Relaxed structures: SrZnF4

In SrZnF4, every Zn atom was replaced by Mg, Cu or Cd. Each began in the structure of SrZnF4, and the atoms and the lattice relaxed within its symmetry.

SrZnF4 (I41/a), relaxed in PBEsol (GPAW):
{"group": "I4_1/a", "origin": 2, "cell": {"a": 5.433, "c": 11.637}, "sites": [["F", "16f", 0.1641, 0.4949, 0.7897], ["Sr", "4b", 0, 0.25, 0.625], ["Zn", "4a", 0, 0.25, 0.125]]}

SrCdF4 (I41/a), held on the lattice of SrZnF4, relaxed in PBEsol (GPAW):
{"group": "I4_1/a", "origin": 2, "cell": {"a": 5.433, "c": 11.637}, "sites": [["Cd", "4a", 0, 0.25, 0.125], ["F", "16f", 0.2266, 0.0103, 0.2376], ["Sr", "4b", 0, 0.25, 0.625]]}
